Computed properties of InAl6N7 (R3m)

InAl6N7 was derived from InAl6P7 (R3m; itself made from AlP by substitution) by replacing P by N.

PBEsol: plane-wave DFT, gave the structure
HSE06: hybrid DFT, at the PBEsol geometry
PET-OMat-S+D3(BJ): machine-learned potential, relaxed for itself

Computing times, on virtual CPUs of a shared Intel Xeon server
Method | k-points | One run
PBEsol | 9×9×9 | 2.4 min on 1 CPU
r2SCAN | 9×9×9 | 3 min on 1 CPU
HSE03 | 5×5×5 | 2.1 min on 2 CPUs
HSE06 | 5×5×5 | 2 min on 2 CPUs
PET-OMat-S+D3(BJ) | n/a | under 1 s on 1 CPU
One run is the wall time to compute the 14-atom cell from scratch, at fixed geometry with those k-points, plus any analysis of its bands, orbitals and charges, which differs between methods.

Property | Method and value
Band gap (eV) | PBEsol gives 1.36, HSE06 gives 2.53
Formation energy (eV/atom) | PBEsol gives −1.186, PET-OMat-S+D3(BJ) gives −1.264
Volume per atom (Å³) | PBEsol gives 11.15, PET-OMat-S+D3(BJ) gives 11.12
Mean static permittivity | PBEsol gives 9.3
Bulk modulus (GPa) | PBEsol gives 188, PET-OMat-S+D3(BJ) gives 185

In PBEsol the gap is direct; the valence edge is mainly N p.

At 0 K, PBEsol finds no imaginary vibration at the zone centre.

data_InAl6N7
_symmetry_space_group_name_H-M 'R3m'
_symmetry_Int_Tables_number 160
_cell_length_a 3.15
_cell_length_b 3.15
_cell_length_c 54.471
_cell_angle_alpha 90
_cell_angle_beta 90
_cell_angle_gamma 120
loop_
_atom_site_label
_atom_site_fract_x
_atom_site_fract_y
_atom_site_fract_z
Al1 0 0 0.282
Al2 0 0 0.5693
Al3 0 0 0.8565
Al4 0 0 0.1437
Al5 0 0 0.4309
Al6 0 0 0.718
N1 0 0 0.3162
N2 0 0 0.6041
N3 0 0 0.8912
N4 0 0 0.1784
N5 0 0 0.4656
N6 0 0 0.7528
N7 0 0 0.0405
In1 0 0 0.0007